Relaxed structures: TiSi

In TiSi, one Ti atom in 16 was replaced by Zr, Nb or Hf. All runs used one cell of 32 atoms, in which the atoms and the lattice relaxed.

Hf substituting for Ti in TiSi (Cmmm), 1 in 16, relaxed in PBE:
{"group": "Fmmm", "cell": {"a": 8.49, "b": 14.646, "c": 15.259}, "sites": [["Hf", "4b", 0, 0, 0.5], ["Si", "16j", 0.25, 0.25, 0.1257], ["Si", "16m", 0, 0.124, 0.1264], ["Si", "16m", 0, 0.1293, 0.3741], ["Si", "16n", 0.2373, 0, 0.1257], ["Ti", "4a", 0, 0, 0], ["Ti", "8c", 0, 0.25, 0.25], ["Ti", "8h", 0, 0.2498, 0], ["Ti", "8i", 0, 0, 0.2555], ["Ti", "16k", 0.25, 0.1253, 0.25], ["Ti", "16o", 0.245, 0.1269, 0]]}
